Computed properties of FeAs4 (C2/m)

The starting structure is a calculated one, made by putting other elements into a structure from the Materials Project or the Crystallography Open Database and relaxing it with the learned potential PET-OMat.

How was it computed?
We optimised the atoms and lattice with plane-wave PBEsol in our DFT code, keeping the symmetry. We then ran r2SCAN (GPAW) on the result. For comparison we relaxed it with the machine-learned potential SevenNet-l3i5 and optPBE-vdW (VASP).

Computing times, on virtual CPUs of a shared AMD EPYC server
Method | k-points | One run
PBEsol (our DFT code) | 10×10×8 | 47 s on 1 CPU
optPBE-vdW (VASP) | 10×10×8 | not given
r2SCAN (GPAW) | 10×10×8 | not given
HSE06 (our DFT code) | 10×10×8 | 56 s on 8 CPUs
SevenNet-l3i5 | n/a | under 1 s on 1 CPU
PBEsol+DMFT (w2dynamics) | 10×8×10 | not given
One run is the wall time to compute the 5-atom cell from scratch, at fixed geometry with those k-points, plus any analysis of its bands, orbitals and charges, which differs between methods. DMFT's k-points and times are for primitive cells, which can have fewer atoms, and one run covers its bands and all the iterations of its loop.

The properties listed below are for a state with no moment on Fe. optPBE-vdW is a nonlocal van der Waals functional whose exchange was fitted to molecular dimers. optPBE-vdW typically makes a semiconductor's gap 1.0 eV too narrow. The density of states is a broadened average over interpolated bands, and can be 20% or more from the value at the Fermi level itself.

Where are the atoms?
data_FeAs4
_symmetry_space_group_name_H-M 'C2/m'
_symmetry_Int_Tables_number 12
_cell_length_a 10.25
_cell_length_b 3.733
_cell_length_c 4.91
_cell_angle_alpha 90
_cell_angle_beta 108.93
_cell_angle_gamma 90
loop_
_atom_site_label
_atom_site_fract_x
_atom_site_fract_y
_atom_site_fract_z
Fe1 0 0 0
As1 0.2195 0 0.3203
As2 0.4426 0 0.2328

What does the calculation predict?
Property | PBEsol | SevenNet-l3i5 | r2SCAN | optPBE-vdW
Band gap (eV) | 0.00 | n/a | 0.25 | 0.00
Formation energy (eV/atom) | −0.154 | −0.149 | n/a | −0.088
Volume per atom (Å³) | 17.77 | 18.62 | n/a | 19.03
Bulk modulus (GPa) | 114 | 124 | n/a | n/a
Density of states at E_F (states/eV per atom) | 0.09 | n/a | n/a | 0.11
Shear modulus (GPa) | 76 | 40 | n/a | n/a
Debye temperature from elasticity (K) | 428 | 319 | n/a | n/a
Highest phonon at Γ (cm⁻¹) | 313 | 308 | n/a | n/a

It has no band gap in PBEsol, and the states at the Fermi level are mainly Fe d and As p. Dynamical mean-field theory (PBEsol+DMFT in w2dynamics; U = 6.6 eV and J = 0.82 eV on Fe d; a static U of 2 eV on As p) describes the paramagnet at 600 K. Such results depend on U and J, and some true Mott insulators stay metals. The paramagnet is a semimetal, or has a gap too narrow to survive at this temperature. It has no large unscreened d moment.

What is known of its stability?
At 0 K, PBEsol finds no imaginary vibration at the zone centre.